Relaxed structures: LaLuSi2O7

The amount of Al in LaLuSi2O7 was varied, by putting it in place of one Si atom in cells of 33 and 22 atoms. In each cell the atoms and the lattice relaxed.

Al substituting for Si in LaLuSi2O7 (C2), 16.7% Al, spin-polarized, relaxed in PBEsol (VASP):
33
Lattice="6.0819 -0.0049 4.7744 4.4969 4.5268 -4.611 -4.4869 4.4944 4.5888" pbc="T T T"
Si 5.624 4.539 -2.629
O 4.027 4.886 -2.267
Si 2.431 4.522 -1.937
O 6.442 4.493 -1.215
O 2.28 3.131 -1.089
O 1.922 5.791 -1.031
Lu 3.522 1.695 0.05
Lu 0.022 6.2 -0.014
La 3.537 7.145 0.001
O 1.601 1.296 1.07
O 5.126 5.801 1.125
O 1.265 7.646 1.095
O 4.762 3.145 1.171
O 0.656 4.46 1.317
O 7.691 4.49 1.43
Si 4.633 4.528 2.039
O 3.05 4.883 2.423
Si 1.454 4.514 2.735
O -1.586 4.491 3.312
O 5.482 4.482 3.429
O 1.316 3.13 3.604
O 0.945 5.795 3.632
O 4.796 7.546 3.701
O 4.419 1.37 3.761
Lu 2.561 1.699 4.744
La 6.073 2.606 4.731
La 2.6 7.095 4.715
O 3.814 3.132 5.845
O 4.24 5.784 5.767
O -0.443 4.47 5.875
Si 3.677 4.54 6.676
O 2.118 4.96 6.971
Al 0.457 4.501 7.375

Al substituting for Si in LaLuSi2O7 (C2), 25% Al, spin-polarized, relaxed in PBEsol (VASP):
22
Lattice="-2.5445 -4.4975 -4.7127 -2.5531 4.53 -4.7397 7.0466 -0.0069 0.1052" pbc="T T T"
O -1.037 -0.026 -8.171
Si -3.959 0.046 -7.44
O 1.529 0.449 -7
Al -0.155 0.003 -6.653
O -3.122 -0.013 -6.031
O 3.246 3.156 -5.76
O 2.929 -3.207 -5.665
O -0.336 -1.464 -5.708
O -0.723 1.405 -5.743
Lu 0.996 -2.817 -4.69
La -2.491 -1.895 -4.671
La 0.936 2.632 -4.749
Lu 4.48 1.732 -4.596
O -0.859 -3.223 -3.605
O 2.233 -1.357 -3.579
O 2.55 1.307 -3.631
O -1.306 3.153 -3.59
O 5.111 0.005 -3.276
Si 2.074 0.027 -2.717
O 0.486 0.359 -2.35
Si 5.947 0.019 -1.874
O 2.908 -0.011 -1.32
